MoRu4Co3 (Cmm2)

The starting structure is that of Ru (P6_3/mmc), with 1/8 of the Ru replaced by Mo and 3/8 of the Ru replaced by Co in one ordered arrangement.

We optimised the atoms and lattice with plane-wave r2SCAN in VASP, keeping the symmetry. We then ran OFR2 (VASP) on the result. For comparison we relaxed it with PBEsol (VASP) and the machine-learned potential PET-OMat-S.

Computing times, on virtual CPUs of a shared Intel Xeon server
Method | k-points | One run
r2SCAN (VASP) | 8×8×8 | not given
r2SCAN (GPAW) | 8×8×8 | 14 min on 8 CPUs
PBEsol (VASP) | 8×8×8 | not given
OFR2 (VASP) | 8×8×8 | not given
PET-OMat-S | n/a | under 1 s on 1 CPU
PBEsol+DMFT (w2dynamics) | 8×8×8 | not given
One run is the wall time to compute the 8-atom cell from scratch, at fixed geometry with those k-points, plus any analysis of its bands, orbitals and charges, which differs between methods. DMFT's k-points and times are for primitive cells, which can have fewer atoms, and one run covers its bands and all the iterations of its loop.

r2SCAN tends to overstate a metal's moments. OFR2 is an orbital-free form of r2SCAN, made for metals, which takes the density's Laplacian in place of the kinetic energy density. The density of states is a broadened average over interpolated bands, and can be 20% or more from the value at the Fermi level itself. Bulk MoRu4Co3 was computed with parallel spins. At its relaxed geometry under PBEsol, one antiparallel start ends within 15 meV per magnetic atom, so the true order is left open. That test may not hold for r2SCAN, which finds much larger moments.

{"space_group": "Cmm2 (No. 35)", "abc_angstrom": [5.331, 8.319, 4.611], "angles": [90, 90, 90], "sites": [["Co", "4d", 0.2497, 0, 0.1702], ["Co", "2a", 0, 0, 0.6676], ["Mo", "2b", 0, 0.5, 0.6574], ["Ru", "4c", 0.25, 0.25, 0.8392], ["Ru", "4e", 0, 0.2447, 0.3281]]}

Property | r2SCAN | PBEsol | PET-OMat-S | OFR2
Formation energy (eV/atom) | 0.142 | 0.064 | 0.079 | n/a
Spin moment per atom (μB) | 0.49 | 0.18 | n/a | 0.32
Volume per atom (Å³) | 12.78 | 12.40 | 12.83 | n/a
Bulk modulus (GPa) | n/a | n/a | 241 | n/a
Density of states at E_F (states/eV per atom) | 0.99 | 1.14 | n/a | 1.02

It has no band gap in r2SCAN, and the states at the Fermi level are mainly Ru d and Co d. Dynamical mean-field theory (PBEsol+DMFT in w2dynamics; U = 7.3 eV and J = 0.88 eV on Co d; U = 3.2 eV and J = 0.53 eV on Mo d; U = 4.7 eV and J = 0.62 eV on Ru d) describes the paramagnet at 600 K. Such results depend on U and J. The paramagnet is a Fermi liquid. It has a mass enhancement of 1.5 and no large unscreened d moment.

At 0 K, PET-OMat-S finds no imaginary vibration in a supercell of 64 atoms. In r2SCAN it is unstable against its elements.